Relaxed structures: Sn4SiGe3

In Sn4SiGe3, every Sn atom was replaced by Pd, Pt, Hg or Pb. Each began in the structure of Sn4SiGe3, and the atoms and the lattice relaxed within its symmetry.

Pd4SiGe3 (Pmm2), unstable to distortion according to a learned potential, relaxed in HSE06 (our DFT code):
{"group": "Pmm2", "cell": {"a": 2.848, "b": 3.926, "c": 14.409}, "sites": [["Ge", "1a", 0, 0, 0.9855], ["Ge", "1b", 0, 0.5, 0.8821], ["Ge", "1c", 0.5, 0, 0.6411], ["Pd", "1a", 0, 0, 0.5095], ["Pd", "1b", 0, 0.5, 0.3872], ["Pd", "1c", 0.5, 0, 0.1166], ["Pd", "1d", 0.5, 0.5, 0.2391], ["Si", "1d", 0.5, 0.5, 0.7387]]}

Pd4SiGe3 (Pmm2), unstable to distortion according to a learned potential, relaxed in LDA (SIESTA):
{"group": "Pmm2", "cell": {"a": 2.769, "b": 3.752, "c": 14.579}, "sites": [["Ge", "1a", 0, 0, 0.9903], ["Ge", "1b", 0, 0.5, 0.879], ["Ge", "1c", 0.5, 0, 0.6375], ["Pd", "1a", 0, 0, 0.5038], ["Pd", "1b", 0, 0.5, 0.3867], ["Pd", "1c", 0.5, 0, 0.1231], ["Pd", "1d", 0.5, 0.5, 0.2404], ["Si", "1d", 0.5, 0.5, 0.7393]]}

Pt4SiGe3 (Pmm2), unstable to distortion according to a learned potential, relaxed in SOGGA (VASP):
{"group": "Pmm2", "cell": {"a": 2.753, "b": 3.998, "c": 14.109}, "sites": [["Ge", "1a", 0, 0, 0.9856], ["Ge", "1b", 0, 0.5, 0.8818], ["Ge", "1c", 0.5, 0, 0.642], ["Pt", "1a", 0, 0, 0.5024], ["Pt", "1b", 0, 0.5, 0.3892], ["Pt", "1c", 0.5, 0, 0.1245], ["Pt", "1d", 0.5, 0.5, 0.238], ["Si", "1d", 0.5, 0.5, 0.7366]]}

Pt4SiGe3 (Pmm2), unstable to distortion according to a learned potential, relaxed in HSE06 (our DFT code):
{"group": "Pmm2", "cell": {"a": 2.792, "b": 4.021, "c": 14.227}, "sites": [["Ge", "1a", 0, 0, 0.9861], ["Ge", "1b", 0, 0.5, 0.8834], ["Ge", "1c", 0.5, 0, 0.6409], ["Pt", "1a", 0, 0, 0.5054], ["Pt", "1b", 0, 0.5, 0.3876], ["Pt", "1c", 0.5, 0, 0.121], ["Pt", "1d", 0.5, 0.5, 0.2391], ["Si", "1d", 0.5, 0.5, 0.7366]]}

Pt4SiGe3 (Pmm2), unstable to distortion according to a learned potential, relaxed in LDA (SIESTA):
{"group": "Pmm2", "cell": {"a": 2.763, "b": 3.994, "c": 14.085}, "sites": [["Ge", "1a", 0, 0, 0.987], ["Ge", "1b", 0, 0.5, 0.8819], ["Ge", "1c", 0.5, 0, 0.6407], ["Pt", "1a", 0, 0, 0.5003], ["Pt", "1b", 0, 0.5, 0.3892], ["Pt", "1c", 0.5, 0, 0.1266], ["Pt", "1d", 0.5, 0.5, 0.2382], ["Si", "1d", 0.5, 0.5, 0.7361]]}

Hg4SiGe3 (Pmm2), unstable to distortion according to a learned potential, relaxed in SOGGA (VASP):
{"group": "Pmm2", "cell": {"a": 3.728, "b": 3.872, "c": 14.335}, "sites": [["Ge", "1a", 0, 0, 0.9624], ["Ge", "1b", 0, 0.5, 0.8613], ["Ge", "1c", 0.5, 0, 0.6642], ["Hg", "1a", 0, 0, 0.5347], ["Hg", "1b", 0, 0.5, 0.3899], ["Hg", "1c", 0.5, 0, 0.0913], ["Hg", "1d", 0.5, 0.5, 0.2362], ["Si", "1d", 0.5, 0.5, 0.7599]]}

Hg4SiGe3 (Pmm2), unstable to distortion according to a learned potential, relaxed in HSE06 (our DFT code):
{"group": "Pmm2", "cell": {"a": 3.788, "b": 3.911, "c": 14.749}, "sites": [["Ge", "1a", 0, 0, 0.9589], ["Ge", "1b", 0, 0.5, 0.8598], ["Ge", "1c", 0.5, 0, 0.6674], ["Hg", "1a", 0, 0, 0.5373], ["Hg", "1b", 0, 0.5, 0.3912], ["Hg", "1c", 0.5, 0, 0.0889], ["Hg", "1d", 0.5, 0.5, 0.2352], ["Si", "1d", 0.5, 0.5, 0.7613]]}

Pb4SiGe3 (Pmm2), unstable to distortion according to a learned potential, relaxed in PBEsol (our DFT code) (doubtful: two programs disagree under PBEsol):
{"group": "Pmm2", "cell": {"a": 3.783, "b": 3.796, "c": 16.366}, "sites": [["Ge", "1a", 0, 0, 0.0542], ["Ge", "1b", 0, 0.5, 0.3195], ["Ge", "1c", 0.5, 0, 0.1452], ["Pb", "1a", 0, 0, 0.4435], ["Pb", "1b", 0, 0.5, 0.9302], ["Pb", "1c", 0.5, 0, 0.605], ["Pb", "1d", 0.5, 0.5, 0.7689], ["Si", "1d", 0.5, 0.5, 0.2335]]}

Pb4SiGe3 (Pmm2), unstable to distortion according to a learned potential, relaxed in HSE06 (our DFT code):
{"group": "Pmm2", "cell": {"a": 3.815, "b": 3.927, "c": 16.167}, "sites": [["Ge", "1a", 0, 0, 0.054], ["Ge", "1b", 0, 0.5, 0.3193], ["Ge", "1c", 0.5, 0, 0.1456], ["Pb", "1a", 0, 0, 0.4381], ["Pb", "1b", 0, 0.5, 0.9357], ["Pb", "1c", 0.5, 0, 0.5984], ["Pb", "1d", 0.5, 0.5, 0.7761], ["Si", "1d", 0.5, 0.5, 0.2327]]}

Pb4SiGe3 (Pmm2), unstable to distortion according to a learned potential, relaxed in LDA (SIESTA):
{"group": "Pmm2", "cell": {"a": 3.78, "b": 3.825, "c": 16.125}, "sites": [["Ge", "1a", 0, 0, 0.0524], ["Ge", "1b", 0, 0.5, 0.3212], ["Ge", "1c", 0.5, 0, 0.1451], ["Pb", "1a", 0, 0, 0.4447], ["Pb", "1b", 0, 0.5, 0.9289], ["Pb", "1c", 0.5, 0, 0.6056], ["Pb", "1d", 0.5, 0.5, 0.7683], ["Si", "1d", 0.5, 0.5, 0.234]]}

Pt4SiGe3 (Pmm2), held on the lattice of Sn4SiGe3, relaxed in r2SCAN (our DFT code):
{"group": "Pmm2", "cell": {"a": 4.291, "b": 4.3, "c": 12.276}, "sites": [["Ge", "1a", 0, 0, 0.9393], ["Ge", "1b", 0, 0.5, 0.4043], ["Ge", "1c", 0.5, 0, 0.1693], ["Pt", "1a", 0, 0, 0.5109], ["Pt", "1b", 0, 0.5, 0.843], ["Pt", "1c", 0.5, 0, 0.6223], ["Pt", "1d", 0.5, 0.5, 0.7276], ["Si", "1d", 0.5, 0.5, 0.2833]]}

Pt4SiGe3 (Pmm2), held on the lattice of Sn4SiGe3, relaxed in PBEsol (our DFT code):
{"group": "Pmm2", "cell": {"a": 4.264, "b": 4.305, "c": 12.241}, "sites": [["Ge", "1a", 0, 0, 0.9269], ["Ge", "1b", 0, 0.5, 0.4104], ["Ge", "1c", 0.5, 0, 0.1797], ["Pt", "1a", 0, 0, 0.5139], ["Pt", "1b", 0, 0.5, 0.8335], ["Pt", "1c", 0.5, 0, 0.6211], ["Pt", "1d", 0.5, 0.5, 0.7225], ["Si", "1d", 0.5, 0.5, 0.2919]]}

Pt4SiGe3 (Pmm2), held on the lattice of Sn4SiGe3, relaxed in SOGGA (VASP):
{"group": "Pmm2", "cell": {"a": 4.25, "b": 4.282, "c": 12.166}, "sites": [["Ge", "1a", 0, 0, 0.9341], ["Ge", "1b", 0, 0.5, 0.4077], ["Ge", "1c", 0.5, 0, 0.1729], ["Pt", "1a", 0, 0, 0.5134], ["Pt", "1b", 0, 0.5, 0.8377], ["Pt", "1c", 0.5, 0, 0.6222], ["Pt", "1d", 0.5, 0.5, 0.7252], ["Si", "1d", 0.5, 0.5, 0.2869]]}

Pt4SiGe3 (Pmm2), held on the lattice of Sn4SiGe3, relaxed in HSE06 (our DFT code):
{"group": "Pmm2", "cell": {"a": 4.29, "b": 4.3, "c": 12.253}, "sites": [["Ge", "1a", 0, 0, 0.9534], ["Ge", "1b", 0, 0.5, 0.3985], ["Ge", "1c", 0.5, 0, 0.1569], ["Pt", "1a", 0, 0, 0.5052], ["Pt", "1b", 0, 0.5, 0.8549], ["Pt", "1c", 0.5, 0, 0.6248], ["Pt", "1d", 0.5, 0.5, 0.7317], ["Si", "1d", 0.5, 0.5, 0.2746]]}

Pt4SiGe3 (Pmm2), held on the lattice of Sn4SiGe3, relaxed in LDA (SIESTA):
{"group": "Pmm2", "cell": {"a": 4.264, "b": 4.286, "c": 12.17}, "sites": [["Ge", "1a", 0, 0, 0.9211], ["Ge", "1b", 0, 0.5, 0.4146], ["Ge", "1c", 0.5, 0, 0.1831], ["Pt", "1a", 0, 0, 0.5179], ["Pt", "1b", 0, 0.5, 0.8258], ["Pt", "1c", 0.5, 0, 0.6208], ["Pt", "1d", 0.5, 0.5, 0.7201], ["Si", "1d", 0.5, 0.5, 0.2965]]}
